Tetragonal Co3Pt2Pd from first principles

The starting structure is that of CoPt (P4/mmm), with 1/3 of the Pt replaced by Pd in one ordered arrangement.

Structure relaxed by PBEsol in the program VASP. Relaxed separately: the machine-learned potential SevenNet-l3i5.

Computing times, on virtual CPUs of a shared server
Method | k-points | One run
PBEsol (VASP) | 15×15×4 | 2.3 min on 8 CPUs
SevenNet-l3i5 | n/a | 1.4 s on 1 CPU
One run is the wall time to compute the 6-atom cell from scratch, at fixed geometry with those k-points, plus any analysis of its bands, orbitals and charges, which differs between methods.

The density of states is a broadened average over interpolated bands, and can be 20% or more from the value at the Fermi level itself. The spins were started parallel, and another order may lie lower. The k-mesh alone can make changes of about 3% in the density of states, so its trend here is hardly resolved.

The crystal is tetragonal, P4/mmm (No. 123), with a = 2.650 Å, c = 10.970 Å. Its sites are Co 1a (0, 0, 0), 2g (0, 0, 0.3336); Pd 1d (1/2, 1/2, 1/2); Pt 2h (1/2, 1/2, 0.1675).

Spin moment per atom (μB): PBEsol gives 1.10
Volume per atom (Å³): PBEsol gives 12.84, SevenNet-l3i5 gives 13.54
Bulk modulus (GPa): SevenNet-l3i5 gives 178
Density of states at E_F (states/eV per atom): PBEsol gives 1.14

It has no band gap in PBEsol, and the states at the Fermi level are mainly Co d.

At 0 K, SevenNet-l3i5 finds no imaginary vibration at the zone centre.